Relaxed structures: TaIrZn2

One point defect at a time was put into TaIrZn2: Zn vacancy (site 2 of 2); Ir-on-Zn antisite (site 2 of 2); Ta-on-Ir antisite. The perfect cell has 32 atoms. Its lattice was held, and the atoms relaxed.

TaIrZn2 (I-4m2), relaxed in r2SCAN+rVV10:
{"group": "I-4m2", "cell": {"a": 4.213, "c": 6.588}, "sites": [["Ir", "2d", 0, 0.5, 0.75], ["Ta", "2a", 0, 0, 0], ["Zn", "2b", 0, 0, 0.5], ["Zn", "2c", 0, 0.5, 0.25]]}

A neutral Zn vacancy (site 2 of 2) in TaIrZn2 (I-4m2), 32-atom cell, relaxed in r2SCAN:
{"group": "I-4m2", "cell": {"a": 8.462, "c": 13.195}, "sites": [["Ir", "2a", 0, 0, 0], ["Ir", "2b", 0, 0, 0.5], ["Ir", "4f", 0, 0.5, 0.0029], ["Ir", "8h", 0.2468, 0.2532, 0.75], ["Ta", "8i", 0, 0.2495, 0.6223], ["Ta", "8i", 0, 0.2634, 0.1342], ["Zn", "2d", 0, 0.5, 0.75], ["Zn", "4e", 0, 0, 0.2479], ["Zn", "8g", 0.2407, 0.2407, 0], ["Zn", "8i", 0, 0.2485, 0.8755], ["Zn", "8i", 0, 0.2507, 0.3722]]}

A neutral Zn vacancy (site 2 of 2) in TaIrZn2 (I-4m2), 32-atom cell, relaxed in PBEsol:
{"group": "I-4m2", "cell": {"a": 8.336, "c": 13.429}, "sites": [["Ir", "2a", 0, 0, 0], ["Ir", "2b", 0, 0, 0.5], ["Ir", "4f", 0, 0.5, 0.0035], ["Ir", "8h", 0.2459, 0.2541, 0.75], ["Ta", "8i", 0, 0.2502, 0.6217], ["Ta", "8i", 0, 0.2632, 0.1345], ["Zn", "2d", 0, 0.5, 0.75], ["Zn", "4e", 0, 0, 0.2496], ["Zn", "8g", 0.2404, 0.2404, 0], ["Zn", "8i", 0, 0.2477, 0.8758], ["Zn", "8i", 0, 0.2505, 0.3716]]}

A neutral Zn vacancy (site 2 of 2) in TaIrZn2 (I-4m2), 32-atom cell, relaxed in r2SCAN+rVV10:
{"group": "I-4m2", "cell": {"a": 8.427, "c": 13.176}, "sites": [["Ir", "2c", 0, 0.5, 0.25], ["Ir", "2d", 0, 0.5, 0.75], ["Ir", "4e", 0, 0, 0.2472], ["Ir", "8g", 0.2467, 0.2467, 0.5], ["Ta", "8i", 0, 0.2365, 0.8841], ["Ta", "8i", 0, 0.2504, 0.3723], ["Zn", "2b", 0, 0, 0.5], ["Zn", "4f", 0, 0.5, 0.5021], ["Zn", "8h", 0.2409, 0.2591, 0.75], ["Zn", "8i", 0, 0.2494, 0.1222], ["Zn", "8i", 0, 0.2516, 0.6256]]}

A neutral Ir-on-Zn antisite (site 2 of 2) in TaIrZn2 (I-4m2), 32-atom cell, relaxed in r2SCAN:
{"group": "I-4m2", "cell": {"a": 8.462, "c": 13.195}, "sites": [["Ir", "2a", 0, 0, 0], ["Ir", "2b", 0, 0, 0.5], ["Ir", "2c", 0, 0.5, 0.25], ["Ir", "4f", 0, 0.5, 0.508], ["Ir", "8h", 0.2478, 0.2522, 0.25], ["Ta", "8i", 0, 0.2467, 0.6274], ["Ta", "8i", 0, 0.2571, 0.1229], ["Zn", "2d", 0, 0.5, 0.75], ["Zn", "4e", 0, 0, 0.242], ["Zn", "8g", 0.2495, 0.2495, 0], ["Zn", "8i", 0, 0.248, 0.3779], ["Zn", "8i", 0, 0.2482, 0.8731]]}

A neutral Ir-on-Zn antisite (site 2 of 2) in TaIrZn2 (I-4m2), 32-atom cell, relaxed in PBEsol:
{"group": "I-4m2", "cell": {"a": 8.336, "c": 13.429}, "sites": [["Ir", "2a", 0, 0, 0], ["Ir", "2b", 0, 0, 0.5], ["Ir", "2c", 0, 0.5, 0.25], ["Ir", "4f", 0, 0.5, 0.5082], ["Ir", "8h", 0.2474, 0.2526, 0.25], ["Ta", "8i", 0, 0.2463, 0.6278], ["Ta", "8i", 0, 0.2582, 0.1225], ["Zn", "2d", 0, 0.5, 0.75], ["Zn", "4e", 0, 0, 0.2417], ["Zn", "8g", 0.25, 0.25, 0.5], ["Zn", "8i", 0, 0.2482, 0.8728], ["Zn", "8i", 0, 0.2483, 0.3778]]}

A neutral Ir-on-Zn antisite (site 2 of 2) in TaIrZn2 (I-4m2), 32-atom cell, relaxed in r2SCAN+rVV10:
{"group": "I-4m2", "cell": {"a": 8.427, "c": 13.176}, "sites": [["Ir", "2a", 0, 0, 0], ["Ir", "2c", 0, 0.5, 0.25], ["Ir", "2d", 0, 0.5, 0.75], ["Ir", "4e", 0, 0, 0.2577], ["Ir", "8g", 0.2478, 0.2478, 0], ["Ta", "8i", 0, 0.2432, 0.8729], ["Ta", "8i", 0, 0.2532, 0.3774], ["Zn", "2b", 0, 0, 0.5], ["Zn", "4f", 0, 0.5, 0.5076], ["Zn", "8h", 0.2496, 0.2504, 0.75], ["Zn", "8i", 0, 0.2517, 0.6231], ["Zn", "8i", 0, 0.252, 0.1278]]}

A neutral Ta-on-Ir antisite in TaIrZn2 (I-4m2), 32-atom cell, relaxed in r2SCAN:
{"group": "I-4m2", "cell": {"a": 8.462, "c": 13.195}, "sites": [["Ir", "2c", 0, 0.5, 0.25], ["Ir", "4e", 0, 0, 0.2492], ["Ir", "8g", 0.2489, 0.2489, 0.5], ["Ta", "2d", 0, 0.5, 0.75], ["Ta", "8i", 0, 0.2393, 0.8786], ["Ta", "8i", 0, 0.2513, 0.3755], ["Zn", "2a", 0, 0, 0], ["Zn", "2b", 0, 0, 0.5], ["Zn", "4f", 0, 0.5, 0.5096], ["Zn", "8h", 0.2464, 0.2536, 0.75], ["Zn", "8i", 0, 0.2498, 0.6254], ["Zn", "8i", 0, 0.2549, 0.1242]]}

A neutral Ta-on-Ir antisite in TaIrZn2 (I-4m2), 32-atom cell, relaxed in PBEsol:
{"group": "I-4m2", "cell": {"a": 8.336, "c": 13.429}, "sites": [["Ir", "2c", 0, 0.5, 0.25], ["Ir", "4e", 0, 0, 0.2494], ["Ir", "8g", 0.2488, 0.2488, 0.5], ["Ta", "2d", 0, 0.5, 0.75], ["Ta", "8i", 0, 0.2396, 0.878], ["Ta", "8i", 0, 0.2514, 0.3761], ["Zn", "2a", 0, 0, 0], ["Zn", "2b", 0, 0, 0.5], ["Zn", "4f", 0, 0.5, 0.5089], ["Zn", "8h", 0.2482, 0.2518, 0.75], ["Zn", "8i", 0, 0.2497, 0.625], ["Zn", "8i", 0, 0.2547, 0.1241]]}

A neutral Ta-on-Ir antisite in TaIrZn2 (I-4m2), 32-atom cell, relaxed in r2SCAN+rVV10:
{"group": "I-4m2", "cell": {"a": 8.427, "c": 13.176}, "sites": [["Ir", "2c", 0, 0.5, 0.25], ["Ir", "4e", 0, 0, 0.2492], ["Ir", "8g", 0.2489, 0.2489, 0.5], ["Ta", "2d", 0, 0.5, 0.75], ["Ta", "8i", 0, 0.2395, 0.8785], ["Ta", "8i", 0, 0.2513, 0.3756], ["Zn", "2a", 0, 0, 0], ["Zn", "2b", 0, 0, 0.5], ["Zn", "4f", 0, 0.5, 0.5093], ["Zn", "8h", 0.2467, 0.2533, 0.75], ["Zn", "8i", 0, 0.2499, 0.6254], ["Zn", "8i", 0, 0.2547, 0.1242]]}
